Relaxed structures: Hf3ZrO8

Biaxial strain was applied to Hf3ZrO8 in the (001) plane. Positive strain is tensile. The atoms and the rest of the lattice relaxed, so that the only stress is the imposed one.

Hf3ZrO8 (I-42m), -1% biaxial strain in the (001) plane, relaxed in PBE (VASP):
{"group": "I-42m", "cell": {"a": 5.037, "c": 10.53}, "sites": [["Hf", "2b", 0, 0, 0.5], ["Hf", "4d", 0, 0.5, 0.25], ["O", "8i", 0.2484, 0.2484, 0.5984], ["O", "8i", 0.2499, 0.2499, 0.3474], ["Zr", "2a", 0, 0, 0]]}

Hf3ZrO8 (I-42m), +1% biaxial strain in the (001) plane, relaxed in PBE (VASP):
{"group": "I-42m", "cell": {"a": 5.139, "c": 10.443}, "sites": [["Hf", "2b", 0, 0, 0.5], ["Hf", "4d", 0, 0.5, 0.25], ["O", "8i", 0.2483, 0.2483, 0.597], ["O", "8i", 0.2499, 0.2499, 0.346], ["Zr", "2a", 0, 0, 0]]}

Hf3ZrO8 (I-42m), +2% biaxial strain in the (001) plane, relaxed in PBE (VASP):
{"group": "I-42m", "cell": {"a": 5.189, "c": 10.408}, "sites": [["Hf", "2b", 0, 0, 0.5], ["Hf", "4d", 0, 0.5, 0.25], ["O", "8i", 0.2482, 0.2482, 0.5961], ["O", "8i", 0.25, 0.25, 0.8451], ["Zr", "2a", 0, 0, 0]]}

Hf3ZrO8 (I-42m), +2% biaxial strain in the (001) plane, other dimensions held, relaxed in PBE (VASP):
{"group": "I-42m", "cell": {"a": 5.189, "c": 10.485}, "sites": [["Hf", "2b", 0, 0, 0.5], ["Hf", "4d", 0, 0.5, 0.25], ["O", "8i", 0.2481, 0.2481, 0.595], ["O", "8i", 0.2497, 0.2497, 0.844], ["Zr", "2a", 0, 0, 0]]}
